ErV (P-6m2)

This crystal was built from ErHf (P-6m2; itself made from Er by substitution) by replacing Hf by V.

PBEsol: plane-wave DFT, gave the structure
PET-OMat-S: machine-learned potential, relaxed for itself

Computing times, on virtual CPUs of a shared Intel Xeon (Granite Rapids) server
Method | k-points | One run
PBEsol | 14×14×8 | 2.1 min on 1 CPU
PET-OMat-S | n/a | under 1 s on 1 CPU
One run is the wall time to compute the 2-atom cell from scratch, at fixed geometry with those k-points, plus any analysis of its bands, orbitals and charges, which differs between methods.

A machine-learned potential finds that this structure, once disturbed, distorts and gains at least 329 meV per atom. The density of states is a broadened average over interpolated bands, and can be 20% or more from the value at the Fermi level itself. PBEsol: Without U the 4f levels lie too near the Fermi level. The Fermi velocity is from interpolated bands, which at times puts it 10 to 20% too low. The spins were started parallel, and another order may lie lower.

Hexagonal, P-6m2 (No. 187), with a = 2.984 Å, c = 4.866 Å
Er 1b (0, 0, 1/2)
V 1e (2/3, 1/3, 0)

Property | Method and value
Formation energy (eV/atom) | PBEsol gives 0.626, PET-OMat-S gives 0.650
Spin moment per atom (μB) | PBEsol gives 1.42
Volume per atom (Å³) | PBEsol gives 18.76, PET-OMat-S gives 22.24
Density of states at E_F (states/eV per atom) | PBEsol gives 3.50
Mean Fermi velocity (10⁵ m/s) | PBEsol gives 0.9

It has no band gap in PBEsol, and the states at the Fermi level are mainly Er f and V d.

At 0 K, PET-OMat-S finds almost no stiffness against one strain. In PBEsol it is unstable against its elements.